Relaxed structures: Sc3In2AlN6

Biaxial strain was applied to Sc3In2AlN6 in the (001) plane. Positive strain is tensile. Indices refer to the conventional cell of the ordered crystal (C2/m). The atoms and the rest of the lattice relaxed, so that the only stress is the imposed one.

Sc3In2AlN6 (C2/m), -0.8% biaxial strain in the (001) plane, relaxed in PBEsol (VASP):
{"group": "C2/m", "cell": {"a": 10.453, "b": 3.148, "c": 8.934, "beta": 115.11}, "sites": [["Al", "2a", 0, 0, 0], ["In", "4i", 0.1651, 0.5, 0.8325], ["N", "4i", 0.0072, 0, 0.2462], ["N", "4i", 0.149, 0.5, 0.0739], ["N", "4i", 0.1647, 0.5, 0.5769], ["Sc", "2c", 0, 0, 0.5], ["Sc", "4i", 0.1654, 0.5, 0.3294]]}

Sc3In2AlN6 (C2/m), -1.6% biaxial strain in the (001) plane, relaxed in PBEsol (VASP):
{"group": "C2/m", "cell": {"a": 10.369, "b": 3.123, "c": 8.977, "beta": 114.96}, "sites": [["Al", "2a", 0, 0, 0], ["In", "4i", 0.1657, 0.5, 0.8328], ["N", "4i", 0.0066, 0, 0.2465], ["N", "4i", 0.1488, 0.5, 0.0741], ["N", "4i", 0.1651, 0.5, 0.5769], ["Sc", "2c", 0, 0, 0.5], ["Sc", "4i", 0.1655, 0.5, 0.3297]]}

Sc3In2AlN6 (C2/m), -2.4% biaxial strain in the (001) plane, relaxed in PBEsol (VASP):
{"group": "C2/m", "cell": {"a": 10.284, "b": 3.098, "c": 9.018, "beta": 114.78}, "sites": [["Al", "2a", 0, 0, 0], ["In", "4i", 0.1662, 0.5, 0.833], ["N", "4i", 0.0061, 0, 0.2468], ["N", "4i", 0.1485, 0.5, 0.0742], ["N", "4i", 0.1654, 0.5, 0.5768], ["Sc", "2c", 0, 0, 0.5], ["Sc", "4i", 0.1655, 0.5, 0.33]]}

Sc3In2AlN6 (C2/m), -2.4% biaxial strain in the (001) plane, other dimensions held, relaxed in PBEsol (VASP):
{"group": "C2/m", "cell": {"a": 10.284, "b": 3.098, "c": 8.852, "beta": 114.69}, "sites": [["Al", "2a", 0, 0, 0], ["In", "4i", 0.1659, 0.5, 0.8325], ["N", "4i", 0.0067, 0, 0.2461], ["N", "4i", 0.1486, 0.5, 0.0738], ["N", "4i", 0.165, 0.5, 0.5767], ["Sc", "2c", 0, 0, 0.5], ["Sc", "4i", 0.1655, 0.5, 0.3295]]}
